Relaxed structures: TiAu2

In TiAu2, one Au atom in 18 was replaced by Li, Fe or Ni. All runs used one cell of 27 atoms, in which the atoms and the lattice relaxed.

Li substituting for Au in TiAu2 (I4/mmm), 1 in 18, spin-polarized, relaxed in r2SCAN:
{"group": "I4mm", "cell": {"a": 10.268, "c": 8.588}, "sites": [["Au", "2a", 0, 0, 0.6428], ["Au", "8c", 0.1581, 0.1581, 0.1662], ["Au", "8c", 0.1671, 0.1671, 0.8322], ["Au", "8d", 0, 0.3275, 0.3397], ["Au", "8d", 0, 0.3372, 0.6681], ["Li", "2a", 0, 0, 0.3253], ["Ti", "2a", 0, 0, 0.985], ["Ti", "8c", 0.1705, 0.1705, 0.5041], ["Ti", "8d", 0, 0.3322, 0.0014]]}

Li substituting for Au in TiAu2 (I4/mmm), 1 in 18, spin-polarized, relaxed in PBEsol:
{"group": "I4mm", "cell": {"a": 10.212, "c": 8.467}, "sites": [["Au", "2a", 0, 0, 0.6455], ["Au", "8c", 0.1586, 0.1586, 0.1662], ["Au", "8c", 0.1676, 0.1676, 0.8318], ["Au", "8d", 0, 0.3275, 0.3391], ["Au", "8d", 0, 0.3373, 0.6686], ["Li", "2a", 0, 0, 0.3255], ["Ti", "2a", 0, 0, 0.9849], ["Ti", "8c", 0.1697, 0.1697, 0.5038], ["Ti", "8d", 0, 0.3324, 0.0016]]}

Fe substituting for Au in TiAu2 (I4/mmm), 1 in 18, spin-polarized, relaxed in r2SCAN (doubtful):
{"group": "I4mm", "cell": {"a": 10.251, "c": 8.577}, "sites": [["Au", "2a", 0, 0, 0.6731], ["Au", "8c", 0.1605, 0.1605, 0.1648], ["Au", "8c", 0.1711, 0.1711, 0.8372], ["Au", "8d", 0, 0.3318, 0.6629], ["Au", "8d", 0, 0.3336, 0.3345], ["Fe", "2a", 0, 0, 0.3516], ["Ti", "2a", 0, 0, 0.9967], ["Ti", "8c", 0.1577, 0.1577, 0.4961], ["Ti", "8d", 0, 0.3326, 0.9992]]}

Fe substituting for Au in TiAu2 (I4/mmm), 1 in 18, spin-polarized, relaxed in PBEsol:
{"group": "I4mm", "cell": {"a": 10.172, "c": 8.465}, "sites": [["Au", "2a", 0, 0, 0.6803], ["Au", "8c", 0.1588, 0.1588, 0.1662], ["Au", "8c", 0.1715, 0.1715, 0.8375], ["Au", "8d", 0, 0.3308, 0.6611], ["Au", "8d", 0, 0.3363, 0.3324], ["Fe", "2a", 0, 0, 0.3656], ["Ti", "2a", 0, 0, 0.0006], ["Ti", "8c", 0.1539, 0.1539, 0.4927], ["Ti", "8d", 0, 0.3322, 0.9984]]}

Ni substituting for Au in TiAu2 (I4/mmm), 1 in 18, spin-polarized, relaxed in r2SCAN:
{"group": "I4mm", "cell": {"a": 10.254, "c": 8.53}, "sites": [["Au", "2a", 0, 0, 0.6609], ["Au", "8c", 0.1603, 0.1603, 0.1671], ["Au", "8c", 0.1681, 0.1681, 0.836], ["Au", "8d", 0, 0.3319, 0.6642], ["Au", "8d", 0, 0.3329, 0.3348], ["Ni", "2a", 0, 0, 0.3441], ["Ti", "2a", 0, 0, 0.0002], ["Ti", "8c", 0.1625, 0.1625, 0.4967], ["Ti", "8d", 0, 0.3337, 0]]}

Ni substituting for Au in TiAu2 (I4/mmm), 1 in 18, spin-polarized, relaxed in PBEsol:
{"group": "I4mm", "cell": {"a": 10.2, "c": 8.415}, "sites": [["Au", "2a", 0, 0, 0.6621], ["Au", "8c", 0.1603, 0.1603, 0.1678], ["Au", "8c", 0.1685, 0.1685, 0.835], ["Au", "8d", 0, 0.3327, 0.6642], ["Au", "8d", 0, 0.3336, 0.3345], ["Ni", "2a", 0, 0, 0.3444], ["Ti", "2a", 0, 0, 0.0002], ["Ti", "8c", 0.1623, 0.1623, 0.497], ["Ti", "8d", 0, 0.3325, 0.9998]]}
